Relaxed structures: Cd2ZnSe2Te

In Cd2ZnSe2Te, every Zn atom was replaced by Mg or Hg. Each began in the structure of Cd2ZnSe2Te, and the atoms and the lattice relaxed within its symmetry.

Cd2ZnSe2Te (P3m1), relaxed in LDA (SIESTA):
{"group": "P3m1", "cell": {"a": 4.282, "c": 10.472}, "sites": [["Cd", "1b", "1/3", "2/3", 0.6728], ["Cd", "1c", "2/3", "1/3", 0.3379], ["Se", "1a", 0, 0, 0.7556], ["Se", "1b", "1/3", "2/3", 0.4228], ["Te", "1c", "2/3", "1/3", 0.0723], ["Zn", "1a", 0, 0, 0.9887]]}

Cd2HgSe2Te (P3m1), relaxed in LDA (SIESTA):
{"group": "P3m1", "cell": {"a": 4.391, "c": 10.746}, "sites": [["Cd", "1b", "1/3", "2/3", 0.6669], ["Cd", "1c", "2/3", "1/3", 0.3491], ["Hg", "1a", 0, 0, 0.9847], ["Se", "1a", 0, 0, 0.739], ["Se", "1b", "1/3", "2/3", 0.4218], ["Te", "1c", "2/3", "1/3", 0.0885]]}
